Fe3Ni3AsP2 (Pm)

This crystal was built from Fe3Co3AsP2 (Pm; itself made from Fe2P by substitution) by replacing Co by Ni.

VASP relaxed the cell in PBE, with PBE PAW potentials (P, Fe, Ni, As), a 450 eV cutoff, Gaussian smearing of 0.1 eV. A copy was also relaxed with the machine-learned potential MACE-MPA-0.

Computing times, on virtual CPUs of a shared server
Method | k-points | One run
PBE (VASP) | 7×9×6 | 2.9 min on 8 CPUs
MACE-MPA-0 | n/a | under 1 s on 1 CPU
One run is the wall time to compute the 9-atom cell from scratch, at fixed geometry with those k-points, plus any analysis of its bands, orbitals and charges, which differs between methods.

The formation energy's elemental references include orthorhombic P. Bulk Fe3Ni3AsP2 was computed with parallel spins. At its relaxed geometry under PBE, one antiparallel start ends about 15 meV per magnetic atom higher, and no other order was tried.

data_Fe3Ni3AsP2
_symmetry_space_group_name_H-M 'Pm'
_symmetry_Int_Tables_number 6
_cell_length_a 5.875
_cell_length_b 3.4
_cell_length_c 5.95
_cell_angle_alpha 90
_cell_angle_beta 119.31
_cell_angle_gamma 90
loop_
_atom_site_label
_atom_site_fract_x
_atom_site_fract_y
_atom_site_fract_z
P1 0.6734 0 0.3425
P2 0.9969 0.5 0.9889
Fe1 0.6126 0.5 0.5931
Fe2 0.9701 0.5 0.3759
Fe3 0.9974 0 0.7452
Ni1 0.4186 0.5 0.0389
Ni2 0.2548 0 0.2483
Ni3 0.7456 0 0.0032
As1 0.3306 0 0.664

Property | Method and value
Formation energy (eV/atom) | PBE gives −0.389, MACE-MPA-0 gives −0.390
Spin moment per atom (μB) | PBE gives 0.40
Volume per atom (Å³) | PBE gives 11.52, MACE-MPA-0 gives 11.44
Bulk modulus (GPa) | MACE-MPA-0 gives 164

It has no band gap in PBE, and the states at the Fermi level are mainly Fe d and Ni d.

At 0 K, MACE-MPA-0 finds no imaginary vibration in a supercell of 18 atoms.